Relaxed structures: CaMg2Pt2

In CaMg2Pt2, a fraction x of the Pt atoms was replaced by Pd. Every composition used one cell of 10 atoms with 4 of these sites, and the atoms and the lattice relaxed.

CaMg2Pt2 (started in I4/mmm), relaxed in N12 (VASP):
{"group": "Fmmm", "cell": {"a": 5.814, "b": 5.817, "c": 11.923}, "sites": [["Ca", "4a", 0, 0, 0], ["Mg", "8f", 0.25, 0.25, 0.25], ["Pt", "8i", 0, 0, 0.3913]]}

Ca2Mg4PdPt3 (Amm2), relaxed in PBEsol (our DFT code):
{"group": "Amm2", "cell": {"a": 5.848, "b": 5.85, "c": 11.846}, "sites": [["Ca", "2a", 0, 0, 0.0029], ["Ca", "2b", 0.5, 0, 0.5014], ["Mg", "8f", 0.2511, 0.2486, 0.7493], ["Pd", "2a", 0, 0, 0.3899], ["Pt", "2a", 0, 0, 0.6083], ["Pt", "2b", 0.5, 0, 0.1091], ["Pt", "2b", 0.5, 0, 0.8913]]}

CaMg2PdPt (Cmcm), relaxed in PBEsol (our DFT code):
{"group": "Cmcm", "cell": {"a": 5.855, "b": 11.851, "c": 5.855}, "sites": [["Ca", "4c", 0, 0.2513, 0.75], ["Mg", "8e", 0.2475, 0, 0], ["Pd", "4c", 0, 0.3604, 0.25], ["Pt", "4c", 0, 0.1417, 0.25]]}

CaMg2PdPt (Cmcm), relaxed in N12 (VASP):
{"group": "Cmcm", "cell": {"a": 5.833, "b": 11.955, "c": 5.828}, "sites": [["Ca", "4c", 0, 0.2488, 0.75], ["Mg", "8e", 0.2473, 0.5, 0], ["Pd", "4c", 0, 0.1396, 0.25], ["Pt", "4c", 0, 0.3584, 0.25]]}

CaMg2PdPt (Cmcm), relaxed in HSE06 (our DFT code):
{"group": "Cmcm", "cell": {"a": 5.912, "b": 11.924, "c": 5.915}, "sites": [["Ca", "4c", 0, 0.2516, 0.75], ["Mg", "8e", 0.2468, 0, 0], ["Pd", "4c", 0, 0.3617, 0.25], ["Pt", "4c", 0, 0.14, 0.25]]}

Ca2Mg4Pd3Pt (Amm2), relaxed in PBEsol (our DFT code):
{"group": "Amm2", "cell": {"a": 5.869, "b": 5.869, "c": 11.849}, "sites": [["Ca", "2a", 0, 0, 0.9972], ["Ca", "2b", 0.5, 0, 0.4986], ["Mg", "8f", 0.2492, 0.2488, 0.2507], ["Pd", "2a", 0, 0, 0.6103], ["Pd", "2b", 0.5, 0, 0.1095], ["Pd", "2b", 0.5, 0, 0.8902], ["Pt", "2a", 0, 0, 0.3914]]}

CaMg2Pd2 (I4/mmm), relaxed in r2SCAN (our DFT code):
{"group": "I4/mmm", "cell": {"a": 4.192, "c": 11.856}, "sites": [["Ca", "2a", 0, 0, 0], ["Mg", "4d", 0, 0.5, 0.25], ["Pd", "4e", 0, 0, 0.3895]]}

CaMg2Pd2 (started in I4/mmm), relaxed in PBEsol (our DFT code):
{"group": "Fmmm", "cell": {"a": 5.882, "b": 5.883, "c": 11.847}, "sites": [["Ca", "4a", 0, 0, 0], ["Mg", "8f", 0.25, 0.25, 0.25], ["Pd", "8i", 0, 0, 0.3903]]}

CaMg2Pd2 (started in I4/mmm), relaxed in N12 (VASP):
{"group": "Fmmm", "cell": {"a": 5.861, "b": 5.863, "c": 11.968}, "sites": [["Ca", "4a", 0, 0, 0], ["Mg", "8f", 0.25, 0.25, 0.25], ["Pd", "8i", 0, 0, 0.3901]]}

CaMg2Pd2 (started in I4/mmm), relaxed in HSE06 (our DFT code):
{"group": "Fmmm", "cell": {"a": 5.958, "b": 5.963, "c": 11.911}, "sites": [["Ca", "4a", 0, 0, 0], ["Mg", "8f", 0.25, 0.25, 0.25], ["Pd", "8i", 0, 0, 0.3882]]}
